Relaxed structures: Co4PtRh3

Hydrostatic pressure was applied to Co4PtRh3. The atoms and the lattice relaxed at each pressure.

Co4PtRh3 (R3m), spin-polarized, relaxed in r2SCAN:
{"group": "R3m", "cell": {"a": 2.643, "c": 50.759}, "sites": [["Co", "3a", 0, 0, 0.248], ["Co", "3a", 0, 0, 0.3781], ["Co", "3a", 0, 0, 0.749], ["Co", "3a", 0, 0, 0.8759], ["Pt", "3a", 0, 0, 0.0022], ["Rh", "3a", 0, 0, 0.1233], ["Rh", "3a", 0, 0, 0.5018], ["Rh", "3a", 0, 0, 0.6217]]}

Co4PtRh3 (R3m), at 2.5 GPa, spin-polarized, relaxed in r2SCAN:
{"group": "R3m", "cell": {"a": 2.633, "c": 50.552}, "sites": [["Co", "3a", 0, 0, 0.124], ["Co", "3a", 0, 0, 0.2511], ["Co", "3a", 0, 0, 0.6219], ["Co", "3a", 0, 0, 0.7521], ["Pt", "3a", 0, 0, 0.9978], ["Rh", "3a", 0, 0, 0.3783], ["Rh", "3a", 0, 0, 0.4982], ["Rh", "3a", 0, 0, 0.8766]]}

Co4PtRh3 (R3m), at 2.5 GPa, spin-polarized, relaxed in PBEsol:
{"group": "R3m", "cell": {"a": 2.612, "c": 49.952}, "sites": [["Co", "3a", 0, 0, 0.2475], ["Co", "3a", 0, 0, 0.3782], ["Co", "3a", 0, 0, 0.749], ["Co", "3a", 0, 0, 0.8763], ["Pt", "3a", 0, 0, 0.0019], ["Rh", "3a", 0, 0, 0.1238], ["Rh", "3a", 0, 0, 0.5016], ["Rh", "3a", 0, 0, 0.6218]]}

Co4PtRh3 (R3m), at 5 GPa, spin-polarized, relaxed in r2SCAN:
{"group": "R3m", "cell": {"a": 2.624, "c": 50.357}, "sites": [["Co", "3a", 0, 0, 0.1239], ["Co", "3a", 0, 0, 0.2511], ["Co", "3a", 0, 0, 0.6219], ["Co", "3a", 0, 0, 0.7522], ["Pt", "3a", 0, 0, 0.9979], ["Rh", "3a", 0, 0, 0.3783], ["Rh", "3a", 0, 0, 0.4982], ["Rh", "3a", 0, 0, 0.8766]]}

Co4PtRh3 (R3m), at 5 GPa, spin-polarized, relaxed in PBEsol:
{"group": "R3m", "cell": {"a": 2.605, "c": 49.781}, "sites": [["Co", "3a", 0, 0, 0.2475], ["Co", "3a", 0, 0, 0.3782], ["Co", "3a", 0, 0, 0.7489], ["Co", "3a", 0, 0, 0.8763], ["Pt", "3a", 0, 0, 0.0019], ["Rh", "3a", 0, 0, 0.1238], ["Rh", "3a", 0, 0, 0.5016], ["Rh", "3a", 0, 0, 0.6218]]}

Co4PtRh3 (R3m), at 10 GPa, spin-polarized, relaxed in r2SCAN:
{"group": "R3m", "cell": {"a": 2.607, "c": 50.009}, "sites": [["Co", "3a", 0, 0, 0.2477], ["Co", "3a", 0, 0, 0.3781], ["Co", "3a", 0, 0, 0.7488], ["Co", "3a", 0, 0, 0.8763], ["Pt", "3a", 0, 0, 0.0021], ["Rh", "3a", 0, 0, 0.1235], ["Rh", "3a", 0, 0, 0.5018], ["Rh", "3a", 0, 0, 0.6217]]}

Co4PtRh3 (R3m), at 10 GPa, spin-polarized, relaxed in PBEsol:
{"group": "R3m", "cell": {"a": 2.591, "c": 49.463}, "sites": [["Co", "3a", 0, 0, 0.1237], ["Co", "3a", 0, 0, 0.2511], ["Co", "3a", 0, 0, 0.6218], ["Co", "3a", 0, 0, 0.7525], ["Pt", "3a", 0, 0, 0.9981], ["Rh", "3a", 0, 0, 0.3782], ["Rh", "3a", 0, 0, 0.4983], ["Rh", "3a", 0, 0, 0.8763]]}
